Relaxed structures: MnFeNi6

Biaxial strain was applied to MnFeNi6 in the (001) plane. Positive strain is tensile. The atoms and the rest of the lattice relaxed, so that the only stress is the imposed one.

MnFeNi6 (P4/mmm), -1% biaxial strain in the (001) plane, spin-polarized, relaxed in PBEsol (VASP):
{"group": "P4/mmm", "cell": {"a": 3.464, "c": 7.082}, "sites": [["Fe", "1b", 0, 0, 0.5], ["Mn", "1a", 0, 0, 0], ["Ni", "1c", 0.5, 0.5, 0], ["Ni", "1d", 0.5, 0.5, 0.5], ["Ni", "4i", 0, 0.5, 0.2537]]}

MnFeNi6 (P4/mmm), -2% biaxial strain in the (001) plane, spin-polarized, relaxed in PBEsol (VASP):
{"group": "P4/mmm", "cell": {"a": 3.429, "c": 7.157}, "sites": [["Fe", "1b", 0, 0, 0.5], ["Mn", "1a", 0, 0, 0], ["Ni", "1c", 0.5, 0.5, 0], ["Ni", "1d", 0.5, 0.5, 0.5], ["Ni", "4i", 0, 0.5, 0.2535]]}

MnFeNi6 (P4/mmm), -3% biaxial strain in the (001) plane, spin-polarized, relaxed in PBEsol (VASP):
{"group": "P4/mmm", "cell": {"a": 3.394, "c": 7.231}, "sites": [["Fe", "1b", 0, 0, 0.5], ["Mn", "1a", 0, 0, 0], ["Ni", "1c", 0.5, 0.5, 0], ["Ni", "1d", 0.5, 0.5, 0.5], ["Ni", "4i", 0, 0.5, 0.2534]]}

MnFeNi6 (P4/mmm), -3% biaxial strain in the (001) plane, other dimensions held, spin-polarized, relaxed in PBEsol (VASP):
{"group": "P4/mmm", "cell": {"a": 3.394, "c": 7.006}, "sites": [["Fe", "1b", 0, 0, 0.5], ["Mn", "1a", 0, 0, 0], ["Ni", "1c", 0.5, 0.5, 0], ["Ni", "1d", 0.5, 0.5, 0.5], ["Ni", "4i", 0, 0.5, 0.2531]]}
